Relaxed structures: MgIrNiGa

In MgIrNiGa, every Mg atom was replaced by Li, Al or Cd. Each began in the structure of MgIrNiGa, and the atoms and the lattice relaxed within its symmetry.

MgIrNiGa (F-43m), relaxed in PBEsol (GPAW):
{"group": "F-43m", "cell": {"a": 5.986}, "sites": [["Ga", "4b", 0, 0, 0.5], ["Ir", "4d", 0.25, 0.25, 0.75], ["Mg", "4a", 0, 0, 0], ["Ni", "4c", 0.25, 0.25, 0.25]]}

MgIrNiGa (F-43m), relaxed in LDA (VASP):
{"group": "F-43m", "cell": {"a": 5.928}, "sites": [["Ga", "4b", 0, 0, 0.5], ["Ir", "4d", 0.25, 0.25, 0.75], ["Mg", "4a", 0, 0, 0], ["Ni", "4c", 0.25, 0.25, 0.25]]}

MgIrNiGa (F-43m), relaxed in r2SCAN-L (VASP):
{"group": "F-43m", "cell": {"a": 6.015}, "sites": [["Ga", "4b", 0, 0, 0.5], ["Ir", "4d", 0.25, 0.25, 0.75], ["Mg", "4a", 0, 0, 0], ["Ni", "4c", 0.25, 0.25, 0.25]]}

MgIrNiGa (F-43m), relaxed in HSE06 (VASP):
{"group": "F-43m", "cell": {"a": 5.995}, "sites": [["Ga", "4b", 0, 0, 0.5], ["Ir", "4d", 0.25, 0.25, 0.75], ["Mg", "4a", 0, 0, 0], ["Ni", "4c", 0.25, 0.25, 0.25]]}

MgIrNiGa (F-43m), relaxed in HSEsol (VASP):
{"group": "F-43m", "cell": {"a": 5.946}, "sites": [["Ga", "4b", 0, 0, 0.5], ["Ir", "4d", 0.25, 0.25, 0.75], ["Mg", "4a", 0, 0, 0], ["Ni", "4c", 0.25, 0.25, 0.25]]}

MgIrNiGa (F-43m), relaxed in vdW-DF-C09 (SIESTA):
{"group": "F-43m", "cell": {"a": 6.01}, "sites": [["Ga", "4b", 0, 0, 0.5], ["Ir", "4d", 0.25, 0.25, 0.75], ["Mg", "4a", 0, 0, 0], ["Ni", "4c", 0.25, 0.25, 0.25]]}

LiIrNiGa (F-43m), relaxed in r2SCAN-L (VASP):
{"group": "F-43m", "cell": {"a": 5.815}, "sites": [["Ga", "4b", 0, 0, 0.5], ["Ir", "4d", 0.25, 0.25, 0.75], ["Li", "4a", 0, 0, 0], ["Ni", "4c", 0.25, 0.25, 0.25]]}

LiIrNiGa (F-43m), relaxed in HSE06 (VASP):
{"group": "F-43m", "cell": {"a": 5.788}, "sites": [["Ga", "4b", 0, 0, 0.5], ["Ir", "4d", 0.25, 0.25, 0.75], ["Li", "4a", 0, 0, 0], ["Ni", "4c", 0.25, 0.25, 0.25]]}

LiIrNiGa (F-43m), relaxed in HSEsol (VASP):
{"group": "F-43m", "cell": {"a": 5.738}, "sites": [["Ga", "4b", 0, 0, 0.5], ["Ir", "4d", 0.25, 0.25, 0.75], ["Li", "4a", 0, 0, 0], ["Ni", "4c", 0.25, 0.25, 0.25]]}

AlIrNiGa (F-43m), unstable to distortion according to a learned potential, relaxed in r2SCAN (VASP):
{"group": "F-43m", "cell": {"a": 5.918}, "sites": [["Al", "4a", 0, 0, 0], ["Ga", "4b", 0, 0, 0.5], ["Ir", "4d", 0.25, 0.25, 0.75], ["Ni", "4c", 0.25, 0.25, 0.25]]}

AlIrNiGa (F-43m), unstable to distortion according to a learned potential, relaxed in r2SCAN-L (VASP):
{"group": "F-43m", "cell": {"a": 5.94}, "sites": [["Al", "4a", 0, 0, 0], ["Ga", "4b", 0, 0, 0.5], ["Ir", "4d", 0.25, 0.25, 0.75], ["Ni", "4c", 0.25, 0.25, 0.25]]}

CdIrNiGa (F-43m), unstable to distortion according to a learned potential, relaxed in LDA (VASP):
{"group": "F-43m", "cell": {"a": 6.07}, "sites": [["Cd", "4a", 0, 0, 0], ["Ga", "4b", 0, 0, 0.5], ["Ir", "4d", 0.25, 0.25, 0.75], ["Ni", "4c", 0.25, 0.25, 0.25]]}

CdIrNiGa (F-43m), unstable to distortion according to a learned potential, relaxed in r2SCAN (VASP):
{"group": "F-43m", "cell": {"a": 6.149}, "sites": [["Cd", "4a", 0, 0, 0], ["Ga", "4b", 0, 0, 0.5], ["Ir", "4d", 0.25, 0.25, 0.75], ["Ni", "4c", 0.25, 0.25, 0.25]]}

CdIrNiGa (F-43m), unstable to distortion according to a learned potential, relaxed in r2SCAN-L (VASP):
{"group": "F-43m", "cell": {"a": 6.181}, "sites": [["Cd", "4a", 0, 0, 0], ["Ga", "4b", 0, 0, 0.5], ["Ir", "4d", 0.25, 0.25, 0.75], ["Ni", "4c", 0.25, 0.25, 0.25]]}

CdIrNiGa (F-43m), unstable to distortion according to a learned potential, relaxed in HSE06 (VASP):
{"group": "F-43m", "cell": {"a": 6.154}, "sites": [["Cd", "4a", 0, 0, 0], ["Ga", "4b", 0, 0, 0.5], ["Ir", "4d", 0.25, 0.25, 0.75], ["Ni", "4c", 0.25, 0.25, 0.25]]}

CdIrNiGa (F-43m), unstable to distortion according to a learned potential, relaxed in HSEsol (VASP):
{"group": "F-43m", "cell": {"a": 6.096}, "sites": [["Cd", "4a", 0, 0, 0], ["Ga", "4b", 0, 0, 0.5], ["Ir", "4d", 0.25, 0.25, 0.75], ["Ni", "4c", 0.25, 0.25, 0.25]]}

CdIrNiGa (F-43m), unstable to distortion according to a learned potential, relaxed in vdW-DF-C09 (SIESTA):
{"group": "F-43m", "cell": {"a": 6.14}, "sites": [["Cd", "4a", 0, 0, 0], ["Ga", "4b", 0, 0, 0.5], ["Ir", "4d", 0.25, 0.25, 0.75], ["Ni", "4c", 0.25, 0.25, 0.25]]}

LiIrNiGa (F-43m), held on the lattice of MgIrNiGa, spin-polarized, relaxed in PBEsol (GPAW):
{"group": "F-43m", "cell": {"a": 5.986}, "sites": [["Ga", "4b", 0, 0, 0.5], ["Ir", "4d", 0.25, 0.25, 0.75], ["Li", "4a", 0, 0, 0], ["Ni", "4c", 0.25, 0.25, 0.25]]}

LiIrNiGa (F-43m), held on the lattice of MgIrNiGa, spin-polarized, relaxed in r2SCAN (VASP):
{"group": "F-43m", "cell": {"a": 5.99}, "sites": [["Ga", "4b", 0, 0, 0.5], ["Ir", "4d", 0.25, 0.25, 0.75], ["Li", "4a", 0, 0, 0], ["Ni", "4c", 0.25, 0.25, 0.25]]}

LiIrNiGa (F-43m), held on the lattice of MgIrNiGa, spin-polarized, relaxed in r2SCAN-L (VASP):
{"group": "F-43m", "cell": {"a": 6.015}, "sites": [["Ga", "4b", 0, 0, 0.5], ["Ir", "4d", 0.25, 0.25, 0.75], ["Li", "4a", 0, 0, 0], ["Ni", "4c", 0.25, 0.25, 0.25]]}
